Crystal record: Cu2SnGeO4 (Cm)

The starting structure is that of SnO (Cmce), with 1/2 of the Sn replaced by Cu and 1/4 of the Sn replaced by Ge in one ordered arrangement.

VASP relaxed the cell in rev-vdW-DF2, with PBE PAW potentials (O, Cu, Ge_d, Sn_d), a 520 eV cutoff, Gaussian smearing of 0.1 eV.

Computing times, on virtual CPUs of a shared server
Method | k-points | One run
rev-vdW-DF2 (VASP) | 9×9×4 | 2.2 min on 4 CPUs
r2SCAN+rVV10 (VASP) | 9×9×4 | 10 min on 4 CPUs
One run is the wall time to compute the 8-atom cell from scratch, at fixed geometry with those k-points, plus any analysis of its bands, orbitals and charges, which differs between methods.

A machine-learned potential finds that this structure, once disturbed, distorts and gains at least 39 meV per atom. The density of states is a broadened average over interpolated bands, and can be 20% or more from the value at the Fermi level itself.

The crystal is monoclinic (Cm). Its primitive cell in JSON:
{"lattice_angstrom": [[2.7207, -2.7126, 0.0129], [2.7207, 2.7126, 0.0129], [0.0047, 0.0, 8.3242]], "species": ["O", "O", "O", "O", "Cu", "Cu", "Ge", "Sn"], "fractional": [[0.7414, 0.2232, 0.2654], [0.2513, 0.7518, 0.7397], [0.7518, 0.2513, 0.7397], [0.2232, 0.7414, 0.2654], [0.751, 0.751, 0.7725], [0.2521, 0.2521, 0.7063], [0.7805, 0.7805, 0.3855], [0.2486, 0.2486, 0.1255]]}

Method | Formation energy (eV/atom) | Volume per atom (Å³) | Density of states at E_F (states/eV per atom)
rev-vdW-DF2 | −0.903 | 15.36 | 0.33

It has no band gap in rev-vdW-DF2, and the states at the Fermi level are mainly Cu d and O p.

Local-orbital LDA in the program SIESTA relaxes the crystal into a higher symmetry, or very nearly so.